MoWCo4Ni2 (Cmmm)

MoWCo4Ni2 was modelled from WCo2Ni (I4/mmm) by replacing 50% of the W by Mo in an ordered pattern.

Our DFT code relaxed the cell in r2SCAN, with our DFT code's soft PAW datasets, plane waves to 500 eV, Gaussian smearing of 0.1 eV. A copy was also relaxed with the hybrid HSE06 (our DFT code) and PBEsol (our DFT code).

Computing times, on virtual CPUs of a shared AMD EPYC server
Method | k-points | One run
r2SCAN (our DFT code) | 8×8×7 | 58 s on 1 CPU
PBEsol (our DFT code) | 8×8×7 | 64 s on 1 CPU
mBEEF (VASP) | 8×8×7 | not given
r2SCAN+rVV10 (our DFT code) | 8×8×7 | 33 s on 1 CPU
HSE06 (our DFT code) | 7×7×6 | 56 s on 4 CPUs
RPA@r2SCAN (VASP) | n/a | not given
One run is the wall time to compute the 8-atom cell from scratch, at fixed geometry with those k-points, plus any analysis of its bands, orbitals and charges, which differs between methods. The RPA's time for a cell covers about twenty starts of its program, on the primitive cell and several k-meshes, which count as one run.

The properties listed below are for a state with no moment on Co or Ni. HSE06 tends to make a metal's bands too wide and its moments too large, so a GGA is often nearer to measurement. The density of states is a broadened average over interpolated bands, and can be 20% or more from the value at the Fermi level itself.

The crystal is orthorhombic (Cmmm). Its primitive cell in fractional coordinates:
a, b, c = 4.33, 4.33, 5.104 Å; α, β, γ = 90°, 90°, 72.21°
Co 0 0.5 0.7502
Co 0.5 0 0.2498
Co 0.5 0 0.7502
Co 0 0.5 0.2498
Ni 0.5 0.5 0
Ni 0 0 0.5
Mo 0 0 0
W 0.5 0.5 0.5

Formation energy (eV/atom): r2SCAN gives 0.117, HSE06 gives 0.444, PBEsol gives −0.066
Volume per atom (Å³): r2SCAN gives 11.39, HSE06 gives 11.22, PBEsol gives 11.29
Bulk modulus (GPa): r2SCAN gives 284, HSE06 gives 294, PBEsol gives 288
Density of states within 0.4 eV of E_F (states/eV per atom): r2SCAN gives 1.09, HSE06 gives 0.58, PBEsol gives 1.18
Shear modulus (GPa): r2SCAN gives 130, HSE06 gives 139, PBEsol gives 133
Debye temperature from elasticity (K): r2SCAN gives 496, HSE06 gives 511, PBEsol gives 500

It has no band gap in r2SCAN, and the states at the Fermi level are mainly Co d and Ni d. It has none in HSE06 either. The machine-learned potential SevenNet-0 disagrees on the shear modulus, giving 67 GPa.

At 0 K, PBEsol finds no imaginary vibration at the zone centre. In r2SCAN it is unstable against its elements. The RPA's numerical error is about 5 meV per atom in a crystal with a clear gap and 15 in one without, or at times three times that, so it doesn't resolve smaller differences. Its formation energies count from magnetic elements whose own energies can be 0.1 to 0.2 eV per atom off. Between two structures, the frozen 4f shell of W can add up to 5 meV per atom for each 1% by which their volumes differ. In RPA@r2SCAN (VASP), at the r2SCAN geometry, this crystal's formation energy from the elements is 0.050 eV/atom, and its energy of mixing from WCo2Ni and MoCo2Ni in the I4/mmm structure is −4.2 meV/atom.